Relaxed structures: Zn3InGaO6

In Zn3InGaO6, every O atom was replaced by S or Se. Each began in the structure of Zn3InGaO6, and the atoms and the lattice relaxed within its symmetry.

Zn3InGaO6 (R3m), relaxed in GAM (VASP):
{"group": "R3m", "cell": {"a": 3.366, "c": 42.394}, "sites": [["Ga", "3a", 0, 0, 0.3958], ["In", "3a", 0, 0, 0.2603], ["O", "3a", 0, 0, 0.0626], ["O", "3a", 0, 0, 0.172], ["O", "3a", 0, 0, 0.3484], ["O", "3a", 0, 0, 0.4432], ["O", "3a", 0, 0, 0.5678], ["O", "3a", 0, 0, 0.9529], ["Zn", "3a", 0, 0, 0.0004], ["Zn", "3a", 0, 0, 0.1242], ["Zn", "3a", 0, 0, 0.5202]]}

Zn3InGaO6 (R3m), relaxed in LDA (SIESTA):
{"group": "R3m", "cell": {"a": 3.271, "c": 40.792}, "sites": [["Ga", "3a", 0, 0, 0.3959], ["In", "3a", 0, 0, 0.26], ["O", "3a", 0, 0, 0.0629], ["O", "3a", 0, 0, 0.1721], ["O", "3a", 0, 0, 0.3483], ["O", "3a", 0, 0, 0.4439], ["O", "3a", 0, 0, 0.567], ["O", "3a", 0, 0, 0.9533], ["Zn", "3a", 0, 0, 0.0006], ["Zn", "3a", 0, 0, 0.1244], ["Zn", "3a", 0, 0, 0.5195]]}

Zn3InGaS6 (R3m), unstable to distortion according to a learned potential, relaxed in PBEsol (our DFT code):
{"group": "R3m", "cell": {"a": 3.803, "c": 53.066}, "sites": [["Ga", "3a", 0, 0, 0.3881], ["In", "3a", 0, 0, 0.2582], ["S", "3a", 0, 0, 0.0688], ["S", "3a", 0, 0, 0.175], ["S", "3a", 0, 0, 0.3439], ["S", "3a", 0, 0, 0.4495], ["S", "3a", 0, 0, 0.5661], ["S", "3a", 0, 0, 0.9524], ["Zn", "3a", 0, 0, 0.1299], ["Zn", "3a", 0, 0, 0.521], ["Zn", "3a", 0, 0, 0.9949]]}

Zn3InGaS6 (R3m), unstable to distortion according to a learned potential, relaxed in GAM (VASP):
{"group": "R3m", "cell": {"a": 3.886, "c": 55.66}, "sites": [["Ga", "3a", 0, 0, 0.385], ["In", "3a", 0, 0, 0.2586], ["S", "3a", 0, 0, 0.0656], ["S", "3a", 0, 0, 0.1772], ["S", "3a", 0, 0, 0.343], ["S", "3a", 0, 0, 0.452], ["S", "3a", 0, 0, 0.5683], ["S", "3a", 0, 0, 0.9526], ["Zn", "3a", 0, 0, 0.1306], ["Zn", "3a", 0, 0, 0.5217], ["Zn", "3a", 0, 0, 0.9933]]}

Zn3InGaS6 (R3m), unstable to distortion according to a learned potential, relaxed in r2SCAN+D3(BJ) (our DFT code):
{"group": "R3m", "cell": {"a": 3.804, "c": 53.207}, "sites": [["Ga", "3a", 0, 0, 0.388], ["In", "3a", 0, 0, 0.2582], ["S", "3a", 0, 0, 0.068], ["S", "3a", 0, 0, 0.1752], ["S", "3a", 0, 0, 0.3441], ["S", "3a", 0, 0, 0.4498], ["S", "3a", 0, 0, 0.5663], ["S", "3a", 0, 0, 0.9526], ["Zn", "3a", 0, 0, 0.13], ["Zn", "3a", 0, 0, 0.5209], ["Zn", "3a", 0, 0, 0.9949]]}

Zn3InGaS6 (R3m), unstable to distortion according to a learned potential, relaxed in LDA (SIESTA):
{"group": "R3m", "cell": {"a": 3.795, "c": 52.635}, "sites": [["Ga", "3a", 0, 0, 0.3888], ["In", "3a", 0, 0, 0.2582], ["S", "3a", 0, 0, 0.0697], ["S", "3a", 0, 0, 0.1746], ["S", "3a", 0, 0, 0.3442], ["S", "3a", 0, 0, 0.4488], ["S", "3a", 0, 0, 0.5659], ["S", "3a", 0, 0, 0.9523], ["Zn", "3a", 0, 0, 0.1296], ["Zn", "3a", 0, 0, 0.5207], ["Zn", "3a", 0, 0, 0.9953]]}

Zn3InGaSe6 (R3m), relaxed in PBEsol (our DFT code):
{"group": "R3m", "cell": {"a": 3.972, "c": 56.776}, "sites": [["Ga", "3a", 0, 0, 0.406], ["In", "3a", 0, 0, 0.2581], ["Se", "3a", 0, 0, 0.0562], ["Se", "3a", 0, 0, 0.1736], ["Se", "3a", 0, 0, 0.3417], ["Se", "3a", 0, 0, 0.4494], ["Se", "3a", 0, 0, 0.5645], ["Se", "3a", 0, 0, 0.95], ["Zn", "3a", 0, 0, 0.1316], ["Zn", "3a", 0, 0, 0.5226], ["Zn", "3a", 0, 0, 0.9941]]}

Zn3InGaSe6 (R3m), relaxed in GAM (VASP):
{"group": "R3m", "cell": {"a": 4.124, "c": 59.319}, "sites": [["Ga", "3a", 0, 0, 0.4075], ["In", "3a", 0, 0, 0.2574], ["Se", "3a", 0, 0, 0.0585], ["Se", "3a", 0, 0, 0.1737], ["Se", "3a", 0, 0, 0.3397], ["Se", "3a", 0, 0, 0.4499], ["Se", "3a", 0, 0, 0.564], ["Se", "3a", 0, 0, 0.9482], ["Zn", "3a", 0, 0, 0.1327], ["Zn", "3a", 0, 0, 0.523], ["Zn", "3a", 0, 0, 0.9935]]}

Zn3InGaSe6 (R3m), relaxed in LDA (SIESTA):
{"group": "R3m", "cell": {"a": 3.968, "c": 56.481}, "sites": [["Ga", "3a", 0, 0, 0.4052], ["In", "3a", 0, 0, 0.2584], ["Se", "3a", 0, 0, 0.0553], ["Se", "3a", 0, 0, 0.1737], ["Se", "3a", 0, 0, 0.3425], ["Se", "3a", 0, 0, 0.4491], ["Se", "3a", 0, 0, 0.5649], ["Se", "3a", 0, 0, 0.9504], ["Zn", "3a", 0, 0, 0.1313], ["Zn", "3a", 0, 0, 0.5226], ["Zn", "3a", 0, 0, 0.9944]]}
